Computed properties of MgNiC2O6 (R-3)

This crystal was built from MgFeC2O6 (R-3) by replacing Fe by Ni.

VASP relaxed the cell in r2SCAN, with PBE PAW potentials (C, O, Mg, Ni), a 520 eV cutoff, Gaussian smearing of 0.02 eV. That geometry also served for the hybrid HSE06 (VASP).

Computing times, on virtual CPUs of a shared Intel Xeon server
Method | k-points | One run
r2SCAN (VASP) | 7×7×7 | not given
LAK (VASP) | 7×7×7 | not given
B3PW91 (VASP) | 4×4×4 | not given
HSE06 (VASP) | 4×4×4 | not given
PBEsol+DMFT (w2dynamics) | 10×10×10 | 12 min on 8 CPUs
One run is the wall time to compute the 10-atom cell from scratch, at fixed geometry with those k-points, plus any analysis of its bands, orbitals and charges, which differs between methods. DMFT's k-points and times are for primitive cells, which can have fewer atoms, and one run covers its bands and all the iterations of its loop.

The formation energy's elemental references include diamond-cubic C. Bulk MgNiC2O6 was computed with parallel spins. At its relaxed geometry under PBEsol, one antiparallel start ends within 15 meV per magnetic atom, so the true order is left open.

Property | r2SCAN | HSE06
Band gap (eV) | 3.09 | 5.35
Formation energy (eV/atom) | −1.842 | n/a
Spin moment per atom (μB) | 0.20 | 0.20
Volume per atom (Å³) | 9.07 | n/a

In r2SCAN the conduction edge is mainly Ni d. In Quantum ESPRESSO, PBEsol gives a band gap of 1.44 eV (while in VASP it gives 1.58 eV). LDA in the program GPAW disagrees on the band gap, giving 1.27 eV. PBEsol+SOC in the program VASP disagrees on the band gap, giving 1.54 eV. TASK in the program GPAW has no result, as it didn't converge within the allowed steps. The Bethe-Salpeter method HSE06+BSE in the program VASP has no result, as its attraction between an electron and a hole came out nearly as large as the gap, or larger. Dynamical mean-field theory (PBEsol+DMFT in w2dynamics; U = 8.9 eV and J = 0.93 eV on Ni d; a static U of 8 eV on O p) describes the paramagnet at 600 K. Such results depend on U and J, and a gap is typically 0.6 eV off. The paramagnet is an insulator, whose states are 62% Ni d just below the gap and 34% just above. It has a gap of about 5.6 eV and unscreened d moments of up to 1.9 μB.

At 0 K, PBEsol in the program VASP finds no imaginary vibration at the zone centre.

The crystal is trigonal (R-3). Its primitive cell in POSCAR format:
MgNiC2O6
1.0
2.3085 1.3328 4.915
-2.3085 1.3328 4.915
0 -2.6657 4.915
C O Mg Ni
2 6 1 1
Direct
0.7513 0.7513 0.7513
0.2487 0.2487 0.2487
0.5286 0.9701 0.2489
0.4714 0.0299 0.7511
0.9701 0.2489 0.5286
0.0299 0.7511 0.4714
0.2489 0.5286 0.9701
0.7511 0.4714 0.0299
0 0 0
0.5 0.5 0.5